Relaxed structures: BaCaSn2O6

In BaCaSn2O6, every Sn atom was replaced by Ru or Hf. Each began in the structure of BaCaSn2O6, and the atoms and the lattice relaxed within its symmetry.

BaCaRu2O6 (P4/mmm), spin-polarized, unstable to distortion according to a learned potential, relaxed in PBEsol (VASP):
{"group": "P4/mmm", "cell": {"a": 3.932, "c": 7.842}, "sites": [["Ba", "1b", 0, 0, 0.5], ["Ca", "1a", 0, 0, 0], ["O", "1c", 0.5, 0.5, 0], ["O", "1d", 0.5, 0.5, 0.5], ["O", "4i", 0, 0.5, 0.2333], ["Ru", "2h", 0.5, 0.5, 0.2453]]}

BaCaRu2O6 (P4/mmm), held on the lattice of BaCaSn2O6, spin-polarized, relaxed in PBEsol (VASP):
{"group": "P4/mmm", "cell": {"a": 4.08, "c": 8.149}, "sites": [["Ba", "1b", 0, 0, 0.5], ["Ca", "1a", 0, 0, 0], ["O", "1c", 0.5, 0.5, 0], ["O", "1d", 0.5, 0.5, 0.5], ["O", "4i", 0, 0.5, 0.2344], ["Ru", "2h", 0.5, 0.5, 0.2432]]}
